Relaxed structures: CaGe2O5

A uniaxial stress strained CaGe2O5 along [010]. Positive strain is tensile. The atoms and the rest of the lattice relaxed, so that the only stress is the imposed one.

CaGe2O5 (P-1), -1.5% uniaxial strain along [010], relaxed in PBE:
{"group": "P-1", "cell": {"a": 5.511, "b": 5.599, "c": 6.984, "alpha": 105.02, "beta": 102.6, "gamma": 106.43}, "sites": [["Ca", "2i", 0.3356, 0.6788, 0.2358], ["Ge", "1a", 0, 0, 0], ["Ge", "1b", 0, 0, 0.5], ["Ge", "2i", 0.3126, 0.6815, 0.7445], ["O", "2i", 0.0705, 0.9296, 0.2472], ["O", "2i", 0.0838, 0.6858, 0.8887], ["O", "2i", 0.2596, 0.3583, 0.5814], ["O", "2i", 0.3026, 0.8892, 0.5916], ["O", "2i", 0.3739, 0.2395, 0.0674]]}

CaGe2O5 (P-1), +1.5% uniaxial strain along [010], relaxed in PBE:
{"group": "P-1", "cell": {"a": 5.478, "b": 5.678, "c": 6.971, "alpha": 105.85, "beta": 101.8, "gamma": 106.75}, "sites": [["Ca", "2i", 0.3388, 0.6826, 0.7279], ["Ge", "1a", 0, 0, 0], ["Ge", "1b", 0, 0, 0.5], ["Ge", "2i", 0.3115, 0.6797, 0.2405], ["O", "2i", 0.0719, 0.9304, 0.7462], ["O", "2i", 0.0761, 0.6839, 0.3828], ["O", "2i", 0.2653, 0.3553, 0.0862], ["O", "2i", 0.3, 0.8821, 0.0869], ["O", "2i", 0.378, 0.2339, 0.5638]]}

CaGe2O5 (P-1), +3% uniaxial strain along [010], relaxed in PBE:
{"group": "P-1", "cell": {"a": 5.449, "b": 5.763, "c": 6.957, "alpha": 106.47, "beta": 101.22, "gamma": 107.07}, "sites": [["Ca", "2i", 0.3403, 0.6852, 0.7235], ["Ge", "1a", 0, 0, 0], ["Ge", "1b", 0, 0, 0.5], ["Ge", "2i", 0.3112, 0.6786, 0.2377], ["O", "2i", 0.0712, 0.6835, 0.3792], ["O", "2i", 0.0737, 0.9319, 0.7461], ["O", "2i", 0.269, 0.3544, 0.0902], ["O", "2i", 0.2987, 0.8776, 0.0843], ["O", "2i", 0.3799, 0.2296, 0.5614]]}

CaGe2O5 (P-1), +3% uniaxial strain along [010], other dimensions held, relaxed in PBE:
{"group": "P-1", "cell": {"a": 5.533, "b": 5.762, "c": 6.999, "alpha": 105.34, "beta": 102.45, "gamma": 106.87}, "sites": [["Ca", "2i", 0.3343, 0.6816, 0.7334], ["Ge", "1a", 0, 0, 0], ["Ge", "1b", 0, 0, 0.5], ["Ge", "2i", 0.3131, 0.68, 0.243], ["O", "2i", 0.0748, 0.9349, 0.7491], ["O", "2i", 0.0839, 0.6888, 0.388], ["O", "2i", 0.2627, 0.3577, 0.0903], ["O", "2i", 0.3, 0.8833, 0.0905], ["O", "2i", 0.3722, 0.2369, 0.5676]]}
